Relaxed structures: NbW6Mo

In NbW6Mo, every W atom was replaced by Ti, Cr or Co. Each began in the structure of NbW6Mo, and the atoms and the lattice relaxed within its symmetry.

NbTi6Mo (P4/mmm), unstable to distortion according to a learned potential, relaxed in r2SCAN (VASP):
{"group": "P4/mmm", "cell": {"a": 4.555, "c": 6.505}, "sites": [["Mo", "1d", 0.5, 0.5, 0.5], ["Nb", "1a", 0, 0, 0], ["Ti", "1b", 0, 0, 0.5], ["Ti", "1c", 0.5, 0.5, 0], ["Ti", "4i", 0, 0.5, 0.2651]]}

NbCo6Mo (P4/mmm), spin-polarized, relaxed in PBEsol (GPAW):
{"group": "P4/mmm", "cell": {"a": 3.583, "c": 7.179}, "sites": [["Co", "1b", 0, 0, 0.5], ["Co", "1c", 0.5, 0.5, 0], ["Co", "4i", 0, 0.5, 0.2566], ["Mo", "1d", 0.5, 0.5, 0.5], ["Nb", "1a", 0, 0, 0]]}

NbTi6Mo (P4/mmm), held on the lattice of NbW6Mo, relaxed in PBEsol (GPAW):
{"group": "P4/mmm", "cell": {"a": 4.469, "c": 6.338}, "sites": [["Mo", "1d", 0.5, 0.5, 0.5], ["Nb", "1a", 0, 0, 0], ["Ti", "1b", 0, 0, 0.5], ["Ti", "1c", 0.5, 0.5, 0], ["Ti", "4i", 0, 0.5, 0.262]]}

NbTi6Mo (P4/mmm), held on the lattice of NbW6Mo, relaxed in r2SCAN (VASP):
{"group": "P4/mmm", "cell": {"a": 4.498, "c": 6.379}, "sites": [["Mo", "1d", 0.5, 0.5, 0.5], ["Nb", "1a", 0, 0, 0], ["Ti", "1b", 0, 0, 0.5], ["Ti", "1c", 0.5, 0.5, 0], ["Ti", "4i", 0, 0.5, 0.2634]]}
